Relaxed structures: Co2GaAl

Biaxial strain was applied to Co2GaAl in the (110) plane. Positive strain is tensile. The atoms and the rest of the lattice relaxed, so that the only stress is the imposed one.

Co2GaAl (P4/mmm), -1% biaxial strain in the (110) plane, relaxed in PBE (GPAW):
{"group": "Cmmm", "cell": {"a": 4.026, "b": 4.094, "c": 5.684}, "sites": [["Al", "2d", 0, 0, 0.5], ["Co", "4l", 0, 0.5, 0.2511], ["Ga", "2a", 0, 0, 0]]}

Co2GaAl (P4/mmm), +1% biaxial strain in the (110) plane, relaxed in PBE (GPAW):
{"group": "Cmmm", "cell": {"a": 4.039, "b": 4.107, "c": 5.799}, "sites": [["Al", "2d", 0, 0, 0.5], ["Co", "4l", 0, 0.5, 0.2512], ["Ga", "2a", 0, 0, 0]]}

Co2GaAl (P4/mmm), +2% biaxial strain in the (110) plane, relaxed in PBE (GPAW):
{"group": "Cmmm", "cell": {"a": 4.011, "b": 4.148, "c": 5.856}, "sites": [["Al", "2d", 0, 0, 0.5], ["Co", "4l", 0, 0.5, 0.2512], ["Ga", "2a", 0, 0, 0]]}

Co2GaAl (P4/mmm), +2% biaxial strain in the (110) plane, other dimensions held, relaxed in PBE (GPAW):
{"group": "Cmmm", "cell": {"a": 4.067, "b": 4.148, "c": 5.856}, "sites": [["Al", "2d", 0, 0, 0.5], ["Co", "4l", 0, 0.5, 0.251], ["Ga", "2a", 0, 0, 0]]}
